Relaxed structures: TiSn3S8

The amount of I in TiSn3S8 was varied, by putting it in place of one S atom (next to 3 Sn) in cells of 24 and 12 atoms. In each cell the atoms and the lattice relaxed.

I substituting for S (next to 3 Sn) in TiSn3S8 (R-3m), 6.25% I, relaxed in PBEsol (GPAW):
{"group": "R3m", "cell": {"a": 7.413, "c": 34.724}, "sites": [["I", "3a", 0, 0, 0.3872], ["S", "3a", 0, 0, 0.1253], ["S", "3a", 0, 0, 0.62], ["S", "3a", 0, 0, 0.8766], ["S", "9b", 0.0147, 0.5073, 0.8775], ["S", "9b", 0.0196, 0.5098, 0.3756], ["S", "9b", 0.176, 0.3521, 0.9565], ["S", "9b", 0.1767, 0.3534, 0.457], ["Sn", "9b", 0.0005, 0.5003, 0.5007], ["Sn", "9b", 0.1736, 0.3473, 0.3303], ["Ti", "3a", 0, 0, 0.248], ["Ti", "3a", 0, 0, 0.75]]}

I substituting for S (next to 3 Sn) in TiSn3S8 (R-3m), 12.5% I, relaxed in PBEsol (GPAW):
{"group": "R3m", "cell": {"a": 7.54, "c": 17.394}, "sites": [["I", "3a", 0, 0, 0.7761], ["S", "3a", 0, 0, 0.2418], ["S", "9b", 0.0268, 0.5134, 0.2475], ["S", "9b", 0.1785, 0.357, 0.0854], ["Sn", "9b", 0.0146, 0.5073, 0.9953], ["Ti", "3a", 0, 0, 0.4974]]}
